Crystal record: Mg2LaInSi (I4mm)

The starting structure is a calculated one from the Open Quantum Materials Database.

Our DFT code relaxed the cell in r2SCAN, with our DFT code's soft PAW datasets, plane waves to 500 eV, Gaussian smearing of 0.1 eV. A copy was also relaxed with PBEsol (our DFT code).

Computing times, on virtual CPUs of a shared AMD EPYC server
Method | k-points | One run
r2SCAN (our DFT code) | 9×9×9 | 47 s on 1 CPU
PBEsol (our DFT code) | 9×9×9 | 31 s on 1 CPU
TASK (VASP) | 9×9×9 | not given
SCAN (VASP) | 9×9×9 | not given
HSE06 (our DFT code) | 7×7×7 | 47 s on 4 CPUs
One run is the wall time to compute the 5-atom cell from scratch, at fixed geometry with those k-points, plus any analysis of its bands, orbitals and charges, which differs between methods.

The plasma energy is the unscreened one, from the bands' slopes on the Fermi surface, which was sampled on a fine grid of its own, and not on the k-mesh. It is not the plasmon's energy, which is shifted by transitions between bands. Among metals that have been measured, Drude fits to optical data mostly come within 10% of such values for simple and noble metals. They are up to about 40% lower for transition metals and their compounds, and lower still for strongly correlated ones. The mean over directions is a root mean square. The resistivity is only the part that phonons cause in a perfect, ordered crystal, by the Boltzmann equation with harmonic phonons and no thermal expansion. In tests, half of 74 compounds measured 1.1 to 2 times r2SCAN's value, or 1.2 to 2.1 times PBEsol's, in part from their defects. A quarter measured more, carbides often several times as much, and a few about a third less than was computed. The mean over directions is the inverse of the mean conductivity, and is near a polycrystal's value.

Property | Method and value
Formation energy (eV/atom) | r2SCAN gives −0.450, PBEsol gives −0.399
Volume per atom (Å³) | r2SCAN gives 24.00, PBEsol gives 23.35
Resistivity from phonons at 300 K (mean over directions), in μΩ cm | r2SCAN gives 64.5, PBEsol gives 45.7
Drude plasma energy (mean over directions), in eV | r2SCAN gives 3.36, PBEsol gives 3.72

It has no band gap in r2SCAN. It has none in HSE06 either. Local-orbital optB88-vdW in the program CP2K has no result, as it failed a test of convergence. r2SCAN+D4 in our DFT code has no result, as its dispersion term jumps near this geometry.

At 0 K, r2SCAN finds no imaginary vibration in a supercell of 135 atoms.

The crystal is tetragonal, I4mm (No. 107), with a = 4.451 Å, c = 12.111 Å. Its sites are Mg 4b (0, 1/2, 0.2692); Si 2a (0, 0, 0.4032); In 2a (0, 0, 0.6197); La 2a (0, 0, 0.0014).